Relaxed structures: Ta3Re7

Hydrostatic pressure was applied to Ta3Re7. The atoms and the lattice relaxed at each pressure.

Ta3Re7 (P3m1), at 2 GPa, relaxed in PBEsol (VASP):
{"group": "P3m1", "cell": {"a": 2.769, "c": 23.285}, "sites": [["Re", "1b", "1/3", "2/3", 0.4656], ["Re", "1b", "1/3", "2/3", 0.6547], ["Re", "1b", "1/3", "2/3", 0.8447], ["Re", "1c", "2/3", "1/3", 0.1449], ["Re", "1c", "2/3", "1/3", 0.5569], ["Re", "1c", "2/3", "1/3", 0.747], ["Re", "1c", "2/3", "1/3", 0.9361], ["Ta", "1b", "1/3", "2/3", 0.0409], ["Ta", "1b", "1/3", "2/3", 0.2487], ["Ta", "1c", "2/3", "1/3", 0.3605]]}

Ta3Re7 (P3m1), at 4 GPa, relaxed in PBEsol (VASP):
{"group": "P3m1", "cell": {"a": 2.763, "c": 23.237}, "sites": [["Re", "1b", "1/3", "2/3", 0.4654], ["Re", "1b", "1/3", "2/3", 0.6546], ["Re", "1b", "1/3", "2/3", 0.8448], ["Re", "1c", "2/3", "1/3", 0.145], ["Re", "1c", "2/3", "1/3", 0.5568], ["Re", "1c", "2/3", "1/3", 0.747], ["Re", "1c", "2/3", "1/3", 0.9363], ["Ta", "1b", "1/3", "2/3", 0.0411], ["Ta", "1b", "1/3", "2/3", 0.2488], ["Ta", "1c", "2/3", "1/3", 0.3603]]}

Ta3Re7 (P3m1), at 6 GPa, relaxed in PBEsol (VASP):
{"group": "P3m1", "cell": {"a": 2.758, "c": 23.184}, "sites": [["Re", "1b", "1/3", "2/3", 0.4651], ["Re", "1b", "1/3", "2/3", 0.6545], ["Re", "1b", "1/3", "2/3", 0.8449], ["Re", "1c", "2/3", "1/3", 0.1451], ["Re", "1c", "2/3", "1/3", 0.5567], ["Re", "1c", "2/3", "1/3", 0.747], ["Re", "1c", "2/3", "1/3", 0.9365], ["Ta", "1b", "1/3", "2/3", 0.0413], ["Ta", "1b", "1/3", "2/3", 0.2488], ["Ta", "1c", "2/3", "1/3", 0.3601]]}
